Relaxed structures: LaSbS2F2

Biaxial strain was applied to LaSbS2F2 in the (001) plane. Positive strain is tensile. Indices refer to the conventional cell of the ordered crystal (Pmn21). The atoms and the rest of the lattice relaxed, so that the only stress is the imposed one.

LaSbS2F2 (Pmn21), relaxed in r2SCAN (our DFT code):
{"group": "Pmn2_1", "cell": {"a": 3.966, "b": 6.963, "c": 8.654}, "sites": [["F", "2a", 0, 0.4049, 0.9439], ["F", "2a", 0, 0.8771, 0.5437], ["La", "2a", 0, 0.5381, 0.5869], ["S", "2a", 0, 0.2694, 0.3214], ["S", "2a", 0, 0.7675, 0.1698], ["Sb", "2a", 0, 0.9483, 0.9343]]}

LaSbS2F2 (Pmn21), relaxed in PBEsol (our DFT code):
{"group": "Pmn2_1", "cell": {"a": 3.923, "b": 6.883, "c": 8.264}, "sites": [["F", "2a", 0, 0.4185, 0.9366], ["F", "2a", 0, 0.8682, 0.5452], ["La", "2a", 0, 0.5253, 0.5973], ["S", "2a", 0, 0.2639, 0.3197], ["S", "2a", 0, 0.7792, 0.1762], ["Sb", "2a", 0, 0.9652, 0.925]]}

LaSbS2F2 (Pmn21), relaxed in LDA (VASP):
{"group": "Pmn2_1", "cell": {"a": 3.902, "b": 6.82, "c": 7.979}, "sites": [["F", "2a", 0, 0.4229, 0.9302], ["F", "2a", 0, 0.869, 0.5481], ["La", "2a", 0, 0.5225, 0.6028], ["S", "2a", 0, 0.2592, 0.318], ["S", "2a", 0, 0.7816, 0.1803], ["Sb", "2a", 0, 0.9762, 0.9206]]}

LaSbS2F2 (Pmn21), +0.75% biaxial strain in the (001) plane, relaxed in r2SCAN (our DFT code):
{"group": "Pmn2_1", "cell": {"a": 3.995, "b": 7.013, "c": 8.569}, "sites": [["F", "2a", 0, 0.4086, 0.9417], ["F", "2a", 0, 0.8755, 0.5449], ["La", "2a", 0, 0.5388, 0.5857], ["S", "2a", 0, 0.2669, 0.321], ["S", "2a", 0, 0.7649, 0.1714], ["Sb", "2a", 0, 0.9469, 0.9354]]}

LaSbS2F2 (Pmn21), +0.75% biaxial strain in the (001) plane, relaxed in PBEsol (our DFT code):
{"group": "Pmn2_1", "cell": {"a": 3.952, "b": 6.935, "c": 8.175}, "sites": [["F", "2a", 0, 0.4225, 0.9338], ["F", "2a", 0, 0.8673, 0.5466], ["La", "2a", 0, 0.5258, 0.5968], ["S", "2a", 0, 0.2614, 0.319], ["S", "2a", 0, 0.7765, 0.1778], ["Sb", "2a", 0, 0.9639, 0.926]]}

LaSbS2F2 (Pmn21), +1.5% biaxial strain in the (001) plane, relaxed in r2SCAN (our DFT code) (doubtful: two programs disagree under PBEsol):
{"group": "Pmn2_1", "cell": {"a": 4.025, "b": 7.066, "c": 8.502}, "sites": [["F", "2a", 0, 0.4114, 0.9397], ["F", "2a", 0, 0.8742, 0.546], ["La", "2a", 0, 0.5401, 0.5842], ["S", "2a", 0, 0.2651, 0.3207], ["S", "2a", 0, 0.7618, 0.1728], ["Sb", "2a", 0, 0.9446, 0.9366]]}

LaSbS2F2 (Pmn21), +1.5% biaxial strain in the (001) plane, relaxed in PBEsol (our DFT code) (doubtful: two programs disagree under PBEsol):
{"group": "Pmn2_1", "cell": {"a": 3.982, "b": 6.987, "c": 8.093}, "sites": [["F", "2a", 0, 0.4265, 0.931], ["F", "2a", 0, 0.8664, 0.5482], ["La", "2a", 0, 0.5265, 0.596], ["S", "2a", 0, 0.259, 0.3183], ["S", "2a", 0, 0.7737, 0.1793], ["Sb", "2a", 0, 0.9622, 0.9271]]}

LaSbS2F2 (Pmn21), +2.25% biaxial strain in the (001) plane, relaxed in r2SCAN (our DFT code) (doubtful: two programs disagree under PBEsol):
{"group": "Pmn2_1", "cell": {"a": 4.055, "b": 7.118, "c": 8.405}, "sites": [["F", "2a", 0, 0.4167, 0.9367], ["F", "2a", 0, 0.8714, 0.5474], ["La", "2a", 0, 0.5401, 0.5835], ["S", "2a", 0, 0.2624, 0.3203], ["S", "2a", 0, 0.7598, 0.1747], ["Sb", "2a", 0, 0.9434, 0.9374]]}

LaSbS2F2 (Pmn21), +2.25% biaxial strain in the (001) plane, relaxed in PBEsol (our DFT code) (doubtful: two programs disagree under PBEsol):
{"group": "Pmn2_1", "cell": {"a": 4.011, "b": 7.038, "c": 8.017}, "sites": [["F", "2a", 0, 0.4301, 0.9284], ["F", "2a", 0, 0.8657, 0.5498], ["La", "2a", 0, 0.5274, 0.5951], ["S", "2a", 0, 0.2571, 0.3178], ["S", "2a", 0, 0.7708, 0.1807], ["Sb", "2a", 0, 0.9602, 0.9282]]}

LaSbS2F2 (Pmn21), +2.25% biaxial strain in the (001) plane, relaxed in LDA (VASP):
{"group": "Pmn2_1", "cell": {"a": 3.99, "b": 6.973, "c": 7.769}, "sites": [["F", "2a", 0, 0.433, 0.9233], ["F", "2a", 0, 0.8718, 0.5534], ["La", "2a", 0, 0.5268, 0.5976], ["S", "2a", 0, 0.2532, 0.3147], ["S", "2a", 0, 0.7706, 0.1847], ["Sb", "2a", 0, 0.9692, 0.9263]]}

LaSbS2F2 (Pmn21), +2.25% biaxial strain in the (001) plane, other dimensions held, relaxed in r2SCAN (our DFT code) (doubtful: two programs disagree under PBEsol):
{"group": "Pmn2_1", "cell": {"a": 4.055, "b": 7.118, "c": 8.653}, "sites": [["F", "2a", 0, 0.4045, 0.9438], ["F", "2a", 0, 0.8766, 0.5458], ["La", "2a", 0, 0.5471, 0.5788], ["S", "2a", 0, 0.2683, 0.322], ["S", "2a", 0, 0.7545, 0.1702], ["Sb", "2a", 0, 0.9362, 0.9395]]}

LaSbS2F2 (Pmn21), +2.25% biaxial strain in the (001) plane, other dimensions held, relaxed in PBEsol (our DFT code) (doubtful: two programs disagree under PBEsol):
{"group": "Pmn2_1", "cell": {"a": 4.011, "b": 7.038, "c": 8.265}, "sites": [["F", "2a", 0, 0.4219, 0.936], ["F", "2a", 0, 0.8676, 0.5463], ["La", "2a", 0, 0.5324, 0.5894], ["S", "2a", 0, 0.2618, 0.3192], ["S", "2a", 0, 0.7672, 0.1771], ["Sb", "2a", 0, 0.9532, 0.932]]}
